Relaxed structures from a DFT study of Y on Ga's site in GaSb (F-43m)

They can include metastable forms and reference structures, such as a clean host or a free molecule. Learned potentials proposed many of the starting structures, and made any amorphous part.

A periodic cell (Ga26Sb27Y), relaxed in HSE06:
54
Lattice="9.157 0 -9.157 0 9.157 -9.157 9.157 9.157 0" pbc="T T T"
Ga 12.075 12.078 -18.264
Ga 15.192 15.206 -18.073
Sb 10.371 10.424 -17.1
Sb 13.627 13.625 -16.756
Sb 16.825 16.839 -16.652
Ga 12.064 9.262 -15.408
Ga 9.21 12.081 -15.396
Ga 9.175 6.106 -15.186
Ga 6.105 9.183 -15.181
Ga 15.284 12.229 -15.234
Ga 12.223 15.272 -15.247
Sb 13.644 10.709 -13.827
Sb 10.715 13.627 -13.841
Sb 10.718 7.689 -13.724
Sb 7.666 10.733 -13.705
Sb 16.802 13.741 -13.692
Sb 13.755 16.782 -13.713
Ga 9.403 15.211 -12.273
Ga 9.198 3.115 -12.166
Ga 6.138 6.126 -12.172
Ga 12.257 6.177 -12.182
Ga 3.131 9.186 -12.205
Ga 9.178 9.181 -12.187
Ga 15.258 9.467 -12.214
Ga 12.238 12.23 -12.188
Sb 7.661 7.662 -10.654
Sb 10.712 10.708 -10.657
Sb 13.775 13.741 -10.666
Sb 10.745 4.636 -10.646
Sb 13.809 7.693 -10.633
Sb 4.613 10.734 -10.648
Sb 7.679 13.791 -10.636
Sb 10.82 16.845 -10.636
Sb 16.945 10.787 -10.519
Ga 6.142 3.116 -9.111
Ga 3.126 6.106 -9.132
Ga 9.186 6.132 -9.13
Ga 6.129 9.181 -9.136
Ga 12.252 9.212 -9.102
Ga 9.212 12.236 -9.103
Sb 7.67 4.636 -7.569
Sb 4.592 7.691 -7.594
Sb 10.711 7.668 -7.604
Sb 7.659 10.708 -7.602
Sb 13.783 10.729 -7.582
Sb 10.72 13.784 -7.591
Ga 3.088 3.094 -6.066
Ga 6.134 6.176 -6.057
Ga 9.214 9.211 -6.061
Sb 4.614 4.641 -4.544
Sb 7.683 7.692 -4.504
Sb 10.729 10.731 -4.526
Ga 6.133 3.107 -3.026
Y 7.908 7.847 -1.245

A periodic cell (Ga26Sb27Y, charge -1, net moment 1 μB), relaxed in HSE06:
54
Lattice="9.157 0 -9.157 0 9.157 -9.157 9.157 9.157 0" pbc="T T T"
Ga 12.061 12.07 -18.285
Ga 15.141 15.215 -18.087
Sb 10.353 10.42 -17.116
Sb 13.63 13.589 -16.762
Sb 16.83 16.846 -16.729
Ga 12.072 9.291 -15.398
Ga 9.184 12.075 -15.409
Ga 12.224 15.234 -15.25
Ga 9.147 6.125 -15.217
Ga 6.102 9.146 -15.222
Ga 15.282 12.202 -15.224
Sb 13.694 10.671 -13.776
Sb 10.714 13.589 -13.843
Sb 10.707 7.685 -13.742
Sb 7.637 10.717 -13.723
Sb 16.805 13.736 -13.705
Sb 13.744 16.774 -13.724
Ga 9.395 15.209 -12.323
Ga 9.18 3.091 -12.164
Ga 6.128 6.112 -12.184
Ga 12.238 6.18 -12.187
Ga 3.091 9.146 -12.205
Ga 9.168 9.177 -12.202
Ga 12.248 12.202 -12.188
Ga 15.325 9.462 -12.138
Sb 10.732 4.627 -10.671
Sb 7.65 7.654 -10.663
Sb 4.594 10.718 -10.675
Sb 10.699 10.697 -10.656
Sb 13.763 13.738 -10.664
Sb 13.737 7.686 -10.607
Sb 7.672 13.801 -10.646
Sb 10.738 16.848 -10.636
Sb 17.083 10.794 -10.388
Ga 3.094 6.126 -9.163
Ga 6.147 3.089 -9.136
Ga 9.175 6.113 -9.139
Ga 6.112 9.177 -9.144
Ga 12.228 9.197 -9.085
Ga 9.197 12.24 -9.116
Sb 7.641 4.628 -7.582
Sb 10.71 7.638 -7.604
Sb 4.573 7.686 -7.603
Sb 7.66 10.695 -7.612
Sb 13.771 10.73 -7.59
Sb 10.707 13.792 -7.604
Ga 3.08 3.103 -6.074
Ga 6.129 6.184 -6.071
Ga 9.229 9.194 -6.082
Sb 7.716 7.681 -4.564
Sb 4.608 4.651 -4.548
Sb 10.723 10.728 -4.538
Ga 6.129 3.109 -3.029
Y 7.793 7.822 -1.361

A periodic cell (Ga26Sb27Y, charge +2), relaxed in HSE06:
54
Lattice="9.157 0 -9.157 0 9.157 -9.157 9.157 9.157 0" pbc="T T T"
Sb 10.5 10.391 -16.973
Sb 13.639 13.62 -16.798
Sb 16.232 16.705 -16.235
Ga 9.171 12.066 -15.382
Ga 12.179 9.217 -15.295
Ga 15.245 12.22 -15.244
Ga 9.065 6.166 -15.088
Sb 10.671 13.62 -13.833
Sb 10.694 7.69 -13.695
Sb 13.732 10.67 -13.738
Sb 13.732 16.664 -13.735
Sb 7.669 10.81 -13.595
Sb 16.797 13.619 -13.637
Ga 12.176 6.115 -12.176
Ga 9.162 9.171 -12.153
Ga 15.286 9.218 -12.18
Ga 12.225 12.22 -12.227
Ga 6.169 6.062 -12.141
Sb 11.24 16.702 -11.238
Sb 10.677 4.53 -10.676
Sb 7.662 7.625 -10.652
Sb 13.693 7.688 -10.691
Sb 10.672 10.757 -10.673
Sb 13.832 13.617 -10.674
Sb 4.726 10.816 -10.635
Sb 7.73 13.994 -10.584
Sb 16.961 10.397 -10.507
Ga 9.159 6.045 -9.154
Ga 3.226 6.163 -9.241
Ga 12.155 9.174 -9.16
Ga 15.383 12.074 -9.167
Ga 9.16 12.286 -9.153
Y 9.151 17.092 -9.164
Ga 15.095 6.158 -9.073
Ga 6.167 9.171 -9.146
Ga 2.932 12.07 -9.143
Sb 10.654 7.629 -7.659
Sb 13.588 10.822 -7.672
Sb 10.58 14.008 -7.731
Sb 7.639 4.53 -7.634
Sb 4.625 7.688 -7.616
Sb 7.646 10.757 -7.635
Ga 2.982 3.31 -6.172
Ga 12.144 6.06 -6.17
Ga 9.157 9.172 -6.152
Ga 6.143 6.114 -6.132
Ga 5.884 0.425 -5.891
Sb 10.649 10.818 -4.718
Sb 4.58 4.677 -4.576
Sb 7.624 7.689 -4.613
Ga 3.272 0.427 -3.261
Ga 9.247 6.157 -3.219
Ga 6.173 3.297 -2.986
Ga 9.144 12.073 -2.931

A periodic cell (Ga26Sb27Y, charge -2), relaxed in HSE06:
54
Lattice="9.157 0 -9.157 0 9.157 -9.157 9.157 9.157 0" pbc="T T T"
Ga 15.158 15.106 -18.068
Sb 10.354 10.399 -17.109
Sb 13.555 13.588 -16.745
Sb 16.8 16.79 -16.748
Ga 12.063 9.222 -15.43
Ga 9.249 12.092 -15.36
Ga 6.136 9.161 -15.234
Ga 15.242 12.197 -15.242
Ga 18.289 15.244 -15.226
Sb 13.617 10.674 -13.817
Sb 10.69 13.713 -13.803
Sb 13.766 16.768 -13.763
Sb 10.69 7.659 -13.741
Sb 7.645 10.753 -13.716
Sb 16.795 13.695 -13.703
Ga 15.287 9.409 -12.286
Ga 9.171 3.044 -12.154
Ga 6.122 6.097 -12.199
Ga 12.262 6.176 -12.185
Ga 3.104 9.13 -12.233
Ga 9.159 9.182 -12.208
Ga 6.112 12.242 -12.164
Ga 12.211 12.242 -12.229
Ga 9.591 15.334 -12.092
Sb 10.733 4.61 -10.671
Sb 7.646 7.641 -10.671
Sb 4.589 10.691 -10.701
Sb 10.691 10.721 -10.671
Sb 13.732 13.748 -10.677
Sb 13.847 7.665 -10.634
Sb 7.557 13.745 -10.571
Sb 16.915 10.696 -10.512
Sb 10.912 17.357 -10.237
Ga 6.144 3.112 -9.152
Ga 3.048 6.173 -9.2
Ga 9.176 6.106 -9.139
Ga 6.086 9.152 -9.147
Ga 12.263 9.204 -9.147
Ga 2.905 12.023 -9.145
Ga 9.149 12.232 -9.117
Sb 7.667 4.61 -7.566
Sb 4.587 7.63 -7.594
Sb 10.707 7.673 -7.636
Sb 7.631 10.682 -7.617
Sb 13.782 10.73 -7.605
Sb 10.7 13.78 -7.635
Ga 3.081 3.116 -6.098
Ga 12.192 6.104 -6.102
Ga 6.155 6.177 -6.059
Ga 9.201 9.215 -6.083
Sb 4.622 4.632 -4.552
Sb 7.686 7.717 -4.553
Sb 10.745 10.73 -4.56
Y 7.974 7.683 -1.393

A periodic cell (Ga26Sb27Y, charge -4), relaxed in HSE06:
54
Lattice="9.157 0 -9.157 0 9.157 -9.157 9.157 9.157 0" pbc="T T T"
Sb 10.635 10.805 -16.877
Sb 16.783 16.766 -16.792
Sb 13.803 13.667 -16.665
Ga 12.188 9.366 -15.321
Ga 12.243 15.248 -15.254
Ga 18.18 15.184 -15.244
Ga 15.276 18.249 -15.233
Ga 15.306 12.17 -15.061
Sb 10.642 7.681 -13.881
Sb 7.623 10.731 -13.747
Sb 10.768 13.715 -13.685
Sb 13.795 16.731 -13.682
Sb 13.894 10.414 -13.64
Sb 17.051 13.533 -13.533
Ga 12.14 6.154 -12.292
Ga 12.346 12.081 -12.295
Ga 15.337 15.091 -12.266
Ga 9.148 9.135 -12.248
Ga 9.276 15.338 -12.246
Ga 12.224 18.275 -12.238
Sb 16.051 11.326 -11.413
Sb 10.627 4.574 -10.811
Sb 7.574 7.632 -10.724
Sb 13.671 7.595 -10.7
Sb 10.66 10.714 -10.731
Sb 4.525 10.768 -10.699
Sb 13.657 13.767 -10.666
Sb 7.62 13.878 -10.704
Sb 10.509 17.06 -10.651
Y 17.599 9.811 -9.446
Ga 12.062 15.395 -9.329
Ga 9.13 6.076 -9.231
Ga 12.167 9.145 -9.202
Ga 6.07 9.205 -9.186
Ga 9.128 12.265 -9.205
Ga 12.199 3.231 -9.124
Ga 15.156 6.113 -9.069
Ga 15.178 12.221 -9.125
Sb 10.676 7.582 -7.675
Sb 4.477 7.692 -7.704
Sb 10.66 13.827 -7.696
Sb 7.596 4.602 -7.634
Sb 13.704 10.636 -7.611
Sb 7.614 10.736 -7.649
Ga 6.062 6.198 -6.163
Ga 9.183 9.167 -6.178
Ga 12.2 12.267 -6.186
Ga 9.21 3.119 -6.093
Sb 10.758 10.674 -4.674
Sb 4.569 4.629 -4.626
Sb 7.675 7.64 -4.647
Ga 6.108 3.12 -3.045
Ga 0.571 2.115 -2.311
Ga 6.932 8.487 -2.234

A periodic cell (Ga26Sb27Y, charge -3, net moment 1 μB), relaxed in HSE06:
54
Lattice="9.157 0 -9.157 0 9.157 -9.157 9.157 9.157 0" pbc="T T T"
Ga 15.117 15.117 -18.059
Sb 10.348 10.412 -17.087
Sb 16.793 16.799 -16.774
Sb 13.572 13.555 -16.716
Ga 12.093 9.261 -15.399
Ga 9.236 12.12 -15.354
Ga 6.13 9.164 -15.25
Ga 9.129 6.111 -15.235
Ga 12.201 15.24 -15.25
Sb 10.703 13.705 -13.78
Sb 13.767 16.772 -13.763
Sb 10.699 7.666 -13.737
Sb 13.7 10.641 -13.746
Sb 7.633 10.759 -13.716
Sb 16.812 13.699 -13.702
Ga 9.178 3.031 -12.153
Ga 6.123 6.094 -12.201
Ga 12.258 6.178 -12.169
Ga 9.16 9.189 -12.21
Ga 15.388 9.388 -12.201
Ga 12.241 12.226 -12.223
Ga 6.103 12.255 -12.157
Ga 12.248 18.284 -12.232
Ga 9.588 15.339 -12.079
Sb 10.731 4.604 -10.679
Sb 7.649 7.641 -10.669
Sb 4.585 10.688 -10.705
Sb 10.694 10.725 -10.664
Sb 13.73 13.763 -10.665
Sb 13.805 7.652 -10.592
Sb 7.531 13.771 -10.566
Sb 17.068 10.728 -10.382
Sb 10.848 17.379 -10.258
Ga 6.151 3.093 -9.178
Ga 3.027 6.214 -9.224
Ga 9.175 6.091 -9.138
Ga 6.088 9.157 -9.144
Ga 12.253 9.187 -9.136
Ga 2.903 12.026 -9.14
Ga 9.14 12.253 -9.132
Sb 7.642 4.611 -7.574
Sb 4.583 7.644 -7.59
Sb 10.723 7.648 -7.638
Sb 7.651 10.68 -7.623
Sb 13.769 10.742 -7.615
Sb 10.696 13.801 -7.648
Ga 3.077 3.132 -6.105
Ga 6.164 6.199 -6.059
Ga 9.229 9.196 -6.111
Ga 6.108 12.168 -6.061
Sb 4.619 4.652 -4.554
Sb 7.758 7.704 -4.598
Sb 10.747 10.732 -4.575
Y 7.9 7.711 -1.446

A periodic cell (Ga26Sb27Y), relaxed in DD-RSH-CAM:
54
Lattice="9.157 0 -9.157 0 9.157 -9.157 9.157 9.157 0" pbc="T T T"
Ga 12.056 12.058 -18.262
Ga 15.191 15.204 -18.063
Sb 10.329 10.381 -17.142
Sb 13.615 13.612 -16.759
Sb 16.836 16.851 -16.649
Ga 12.045 9.266 -15.427
Ga 9.212 12.06 -15.414
Ga 9.18 6.106 -15.182
Ga 6.106 9.191 -15.175
Ga 15.281 12.229 -15.233
Ga 12.223 15.27 -15.248
Sb 10.712 13.615 -13.854
Sb 13.633 10.703 -13.839
Sb 10.725 7.691 -13.722
Sb 7.669 10.74 -13.698
Sb 16.799 13.74 -13.691
Sb 13.755 16.779 -13.713
Ga 9.414 15.209 -12.274
Ga 9.205 3.119 -12.164
Ga 6.14 6.128 -12.171
Ga 12.265 6.182 -12.18
Ga 3.137 9.193 -12.204
Ga 9.179 9.18 -12.188
Ga 15.259 9.479 -12.214
Ga 12.238 12.23 -12.191
Sb 7.662 7.662 -10.652
Sb 10.712 10.709 -10.66
Sb 13.777 13.74 -10.669
Sb 10.754 4.64 -10.643
Sb 13.818 7.699 -10.628
Sb 4.619 10.741 -10.645
Sb 7.684 13.801 -10.631
Sb 10.821 16.858 -10.624
Sb 16.959 10.788 -10.506
Ga 6.144 3.12 -9.104
Ga 3.131 6.106 -9.128
Ga 9.185 6.13 -9.13
Ga 6.129 9.18 -9.135
Ga 12.251 9.212 -9.102
Ga 9.211 12.235 -9.104
Sb 7.672 4.64 -7.56
Sb 4.595 7.693 -7.588
Sb 10.71 7.666 -7.605
Sb 7.656 10.709 -7.601
Sb 13.783 10.73 -7.582
Sb 10.719 13.784 -7.592
Ga 3.086 3.094 -6.067
Ga 9.213 9.211 -6.062
Ga 6.136 6.181 -6.048
Sb 4.61 4.639 -4.547
Sb 7.688 7.698 -4.494
Sb 10.729 10.73 -4.526
Ga 6.136 3.119 -3.024
Y 7.903 7.841 -1.251

A periodic cell (Ga26Sb27Y, charge -1, net moment 1 μB), relaxed in DD-RSH-CAM:
54
Lattice="9.157 0 -9.157 0 9.157 -9.157 9.157 9.157 0" pbc="T T T"
Ga 12.047 12.053 -18.284
Ga 15.143 15.217 -18.078
Sb 10.32 10.386 -17.148
Sb 13.622 13.58 -16.766
Sb 16.846 16.859 -16.728
Ga 12.057 9.294 -15.414
Ga 9.186 12.058 -15.424
Ga 12.224 15.231 -15.25
Ga 9.151 6.125 -15.213
Ga 6.103 9.15 -15.22
Ga 15.281 12.203 -15.224
Sb 10.711 13.579 -13.852
Sb 13.683 10.666 -13.788
Sb 10.713 7.688 -13.74
Sb 7.638 10.723 -13.72
Sb 16.802 13.736 -13.703
Sb 13.742 16.772 -13.725
Ga 9.406 15.209 -12.321
Ga 9.183 3.091 -12.162
Ga 6.128 6.116 -12.184
Ga 12.245 6.184 -12.186
Ga 3.094 9.15 -12.203
Ga 9.166 9.177 -12.204
Ga 12.248 12.203 -12.19
Ga 15.323 9.476 -12.14
Sb 10.738 4.628 -10.668
Sb 7.652 7.654 -10.661
Sb 4.598 10.724 -10.673
Sb 10.699 10.696 -10.659
Sb 13.765 13.738 -10.667
Sb 13.748 7.695 -10.609
Sb 7.678 13.808 -10.641
Sb 10.738 16.861 -10.619
Sb 17.091 10.783 -10.381
Ga 3.098 6.127 -9.159
Ga 6.148 3.088 -9.134
Ga 9.175 6.111 -9.138
Ga 6.111 9.177 -9.145
Ga 12.227 9.2 -9.085
Ga 9.198 12.238 -9.116
Sb 7.643 4.629 -7.577
Sb 10.709 7.636 -7.604
Sb 4.575 7.69 -7.597
Sb 7.658 10.695 -7.612
Sb 13.769 10.732 -7.589
Sb 10.707 13.792 -7.605
Ga 3.079 3.105 -6.074
Ga 6.13 6.188 -6.064
Ga 9.229 9.197 -6.082
Sb 7.714 7.689 -4.552
Sb 4.607 4.65 -4.55
Sb 10.725 10.73 -4.539
Ga 6.133 3.118 -3.025
Y 7.789 7.807 -1.365

A periodic cell (Ga26Sb27Y, charge +2), relaxed in DD-RSH-CAM:
54
Lattice="9.157 0 -9.157 0 9.157 -9.157 9.157 9.157 0" pbc="T T T"
Sb 10.467 10.353 -17.007
Sb 13.631 13.613 -16.802
Sb 16.226 16.721 -16.228
Ga 9.175 12.05 -15.394
Ga 12.17 9.228 -15.305
Ga 15.243 12.225 -15.242
Ga 9.059 6.173 -15.084
Sb 10.667 13.613 -13.842
Sb 10.699 7.693 -13.696
Sb 13.732 10.67 -13.738
Sb 13.732 16.67 -13.735
Sb 7.673 10.816 -13.587
Sb 16.8 13.613 -13.629
Ga 12.176 6.113 -12.176
Ga 9.164 9.169 -12.151
Ga 15.294 9.229 -12.172
Ga 12.226 12.225 -12.228
Ga 6.168 6.064 -12.142
Sb 11.246 16.718 -11.244
Sb 10.678 4.525 -10.678
Sb 7.663 7.623 -10.65
Sb 13.695 7.69 -10.696
Sb 10.673 10.76 -10.674
Sb 13.84 13.611 -10.67
Sb 4.735 10.823 -10.63
Sb 7.74 14.017 -10.574
Sb 16.993 10.36 -10.475
Ga 9.16 6.04 -9.154
Ga 3.231 6.171 -9.247
Ga 12.154 9.172 -9.162
Ga 15.395 12.059 -9.17
Ga 9.16 12.288 -9.152
Y 9.151 17.024 -9.164
Ga 15.091 6.165 -9.067
Ga 6.169 9.169 -9.144
Ga 2.919 12.054 -9.139
Sb 10.652 7.627 -7.661
Sb 13.58 10.83 -7.676
Sb 10.57 14.033 -7.742
Sb 7.639 4.525 -7.633
Sb 4.624 7.691 -7.611
Sb 7.645 10.76 -7.633
Ga 2.972 3.327 -6.182
Ga 12.145 6.062 -6.17
Ga 9.155 9.171 -6.152
Ga 6.143 6.112 -6.131
Ga 5.868 0.442 -5.877
Sb 10.645 10.825 -4.726
Sb 4.58 4.673 -4.577
Sb 7.62 7.691 -4.611
Ga 3.287 0.444 -3.275
Ga 9.253 6.164 -3.222
Ga 6.183 3.313 -2.976
Ga 9.14 12.057 -2.919

A periodic cell (Ga26Sb27Y, charge -2), relaxed in DD-RSH-CAM:
54
Lattice="9.157 0 -9.157 0 9.157 -9.157 9.157 9.157 0" pbc="T T T"
Ga 15.161 15.107 -18.059
Sb 10.323 10.376 -17.135
Sb 16.816 16.806 -16.751
Sb 13.545 13.577 -16.749
Ga 12.048 9.225 -15.443
Ga 9.249 12.081 -15.369
Ga 6.139 9.164 -15.232
Ga 15.241 12.197 -15.242
Ga 18.289 15.244 -15.224
Sb 13.611 10.668 -13.824
Sb 10.678 13.709 -13.808
Sb 13.767 16.764 -13.766
Sb 10.693 7.661 -13.74
Sb 7.645 10.757 -13.713
Sb 16.796 13.69 -13.699
Ga 15.298 9.423 -12.284
Ga 6.124 6.097 -12.199
Ga 12.272 6.186 -12.183
Ga 9.159 9.183 -12.207
Ga 6.114 12.248 -12.162
Ga 12.209 12.243 -12.233
Ga 12.259 18.283 -12.236
Ga 9.175 3.04 -12.146
Ga 9.599 15.337 -12.085
Sb 10.739 4.616 -10.673
Sb 7.646 7.64 -10.669
Sb 4.589 10.689 -10.7
Sb 10.693 10.723 -10.671
Sb 13.729 13.749 -10.678
Sb 13.862 7.672 -10.631
Sb 7.569 13.754 -10.577
Sb 16.934 10.691 -10.482
Sb 10.887 17.356 -10.242
Ga 3.043 6.175 -9.203
Ga 6.145 3.116 -9.15
Ga 9.177 6.104 -9.138
Ga 6.085 9.15 -9.146
Ga 12.267 9.204 -9.149
Ga 2.89 12.01 -9.149
Ga 9.15 12.23 -9.118
Sb 7.669 4.612 -7.561
Sb 4.585 7.628 -7.59
Sb 10.708 7.674 -7.639
Sb 7.63 10.68 -7.616
Sb 13.784 10.73 -7.606
Sb 10.7 13.781 -7.638
Ga 3.084 3.119 -6.101
Ga 12.188 6.103 -6.103
Ga 6.161 6.18 -6.051
Ga 9.205 9.213 -6.082
Sb 4.622 4.633 -4.553
Sb 10.748 10.732 -4.562
Sb 7.699 7.712 -4.541
Y 7.949 7.685 -1.391

A periodic cell (Ga26Sb27Y, charge -4), relaxed in DD-RSH-CAM:
54
Lattice="9.157 0 -9.157 0 9.157 -9.157 9.157 9.157 0" pbc="T T T"
Sb 10.628 10.791 -16.896
Sb 16.807 16.77 -16.806
Sb 13.811 13.656 -16.656
Ga 12.191 9.374 -15.32
Ga 9.218 12.27 -15.253
Ga 12.246 15.247 -15.253
Ga 18.177 15.176 -15.239
Ga 15.288 18.239 -15.236
Ga 15.312 12.165 -15.033
Sb 10.641 7.685 -13.892
Sb 7.623 10.732 -13.747
Sb 10.775 13.71 -13.677
Sb 13.801 16.728 -13.673
Sb 13.923 10.37 -13.619
Sb 17.089 13.506 -13.512
Ga 12.137 6.158 -12.302
Ga 12.366 12.066 -12.304
Ga 15.349 15.07 -12.273
Ga 9.148 9.133 -12.249
Ga 9.286 15.352 -12.243
Ga 12.211 18.269 -12.231
Sb 16.047 11.327 -11.424
Sb 10.614 4.576 -10.831
Sb 7.566 7.629 -10.729
Sb 13.667 7.603 -10.71
Sb 10.66 10.722 -10.737
Sb 4.516 10.769 -10.698
Sb 13.654 13.767 -10.667
Sb 7.621 13.895 -10.705
Sb 10.473 17.092 -10.622
Y 17.575 9.83 -9.424
Ga 12.049 15.407 -9.342
Ga 9.126 6.073 -9.235
Ga 12.163 9.15 -9.205
Ga 6.066 9.207 -9.186
Ga 9.124 12.271 -9.208
Ga 12.19 3.24 -9.129
Ga 15.152 6.12 -9.066
Ga 15.177 12.219 -9.124
Sb 10.675 7.579 -7.677
Sb 4.467 7.693 -7.707
Sb 10.661 13.835 -7.7
Sb 7.597 4.598 -7.631
Sb 13.708 10.628 -7.606
Sb 7.607 10.746 -7.646
Ga 6.057 6.201 -6.168
Ga 9.182 9.172 -6.183
Ga 12.201 12.271 -6.192
Sb 7.671 7.646 -4.653
Sb 10.755 10.683 -4.675
Sb 4.573 4.628 -4.626
Ga 6.111 3.121 -3.038
Ga 0.567 2.11 -2.306
Ga 6.935 8.486 -2.233

A periodic cell (Ga26Sb27Y, charge -3, net moment 1 μB), relaxed in DD-RSH-CAM:
54
Lattice="9.157 0 -9.157 0 9.157 -9.157 9.157 9.157 0" pbc="T T T"
Ga 15.128 15.124 -18.052
Sb 10.321 10.393 -17.106
Sb 16.816 16.819 -16.776
Sb 13.567 13.549 -16.726
Ga 12.079 9.263 -15.412
Ga 9.234 12.112 -15.361
Ga 6.132 9.167 -15.25
Ga 12.201 15.239 -15.251
Ga 9.13 6.11 -15.232
Sb 13.69 10.636 -13.757
Sb 10.692 13.703 -13.782
Sb 13.769 16.769 -13.766
Sb 10.701 7.668 -13.737
Sb 7.633 10.763 -13.713
Sb 16.814 13.695 -13.697
Ga 6.125 6.094 -12.2
Ga 12.265 6.186 -12.169
Ga 9.161 9.191 -12.209
Ga 15.39 9.406 -12.2
Ga 12.24 12.228 -12.226
Ga 6.106 12.262 -12.154
Ga 12.244 18.277 -12.233
Ga 9.181 3.024 -12.145
Ga 9.6 15.34 -12.066
Sb 10.737 4.608 -10.679
Sb 7.65 7.641 -10.668
Sb 4.585 10.686 -10.706
Sb 10.697 10.725 -10.665
Sb 13.728 13.764 -10.665
Sb 13.82 7.663 -10.599
Sb 7.547 13.778 -10.57
Sb 17.078 10.714 -10.364
Sb 10.824 17.38 -10.258
Ga 6.152 3.092 -9.179
Ga 3.021 6.216 -9.231
Ga 9.175 6.089 -9.138
Ga 6.086 9.155 -9.144
Ga 12.257 9.189 -9.14
Ga 2.891 12.013 -9.143
Ga 9.144 12.249 -9.133
Sb 10.697 13.803 -7.652
Sb 7.641 4.611 -7.571
Sb 4.58 7.642 -7.589
Sb 10.724 7.648 -7.641
Sb 7.65 10.677 -7.622
Sb 13.769 10.744 -7.614
Ga 3.078 3.136 -6.107
Ga 6.167 6.202 -6.052
Ga 9.23 9.194 -6.106
Ga 6.108 12.17 -6.062
Sb 4.619 4.652 -4.554
Sb 7.764 7.698 -4.576
Sb 10.75 10.734 -4.576
Y 7.882 7.709 -1.438
